TiRuAgAl (I-4m2)

The starting structure is that of TiAl3 (I4/mmm), with 1/3 of the Al replaced by Ru and 1/3 of the Al replaced by Ag in one ordered arrangement.

PBEsol: plane-wave DFT (our DFT code), gave the structure
PET-OMat-S: machine-learned potential, relaxed for itself
PBE: plane-wave DFT (VASP), relaxed for itself

Computing times, on virtual CPUs of a shared Intel Xeon (Granite Rapids) server
Method | k-points | One run
PBEsol (our DFT code) | 11×11×11 | 59 s on 1 CPU
PBE (VASP) | 11×11×11 | not given
revTPSS (VASP) | 11×11×11 | not given
PET-OMat-S | n/a | under 1 s on 1 CPU
One run is the wall time to compute the 4-atom cell from scratch, at fixed geometry with those k-points, plus any analysis of its bands, orbitals and charges, which differs between methods.

The density of states is a broadened average over interpolated bands, and can be 20% or more from the value at the Fermi level itself. The Fermi velocity is from interpolated bands, which at times puts it 10 to 20% too low.

The crystal is tetragonal (I-4m2). Its primitive cell in fractional coordinates:
a, b, c = 3.734, 3.734, 5.008 Å; α, β, γ = 111.89°, 68.11°, 90°
Al 0.75 0.75 0.5
Ti 0 0 0
Ru 0.5 0.5 0
Ag 0.25 0.25 0.5

Property | PBEsol | PET-OMat-S | PBE
Formation energy (eV/atom) | −0.288 | −0.283 | −0.264
Volume per atom (Å³) | 14.83 | 15.37 | 15.38
Bulk modulus (GPa) | n/a | 155 | n/a
Density of states at E_F (states/eV per atom) | 0.66 | n/a | 0.69
Highest phonon at Γ (cm⁻¹) | 323 | 305 | n/a
Mean Fermi velocity (10⁵ m/s) | 3.4 | n/a | 3.3

It has no band gap in PBEsol, and the states at the Fermi level are mainly Ti d and Ru d.

At 0 K, PBEsol finds almost no stiffness against one strain.